Relaxed structures: Ir2Co3

In Ir2Co3, a fraction x of the Ir atoms was replaced by Pd. Every composition used one cell of 10 atoms with 4 of these sites, and the atoms and the lattice relaxed.

Ir2Co3 (C2/m), spin-polarized, relaxed in PBEsol (VASP):
{"group": "C2/m", "cell": {"a": 4.524, "b": 2.616, "c": 10.375, "beta": 98.34}, "sites": [["Co", "2a", 0, 0, 0], ["Co", "4i", 0.1973, 0, 0.5917], ["Ir", "4i", 0.0993, 0.5, 0.798]]}

Pd2Co3 (C2/m), spin-polarized, relaxed in PBEsol (VASP):
{"group": "C2/m", "cell": {"a": 4.523, "b": 2.608, "c": 10.538, "beta": 98.35}, "sites": [["Co", "2a", 0, 0, 0], ["Co", "4i", 0.1966, 0, 0.5893], ["Pd", "4i", 0.0982, 0.5, 0.7966]]}
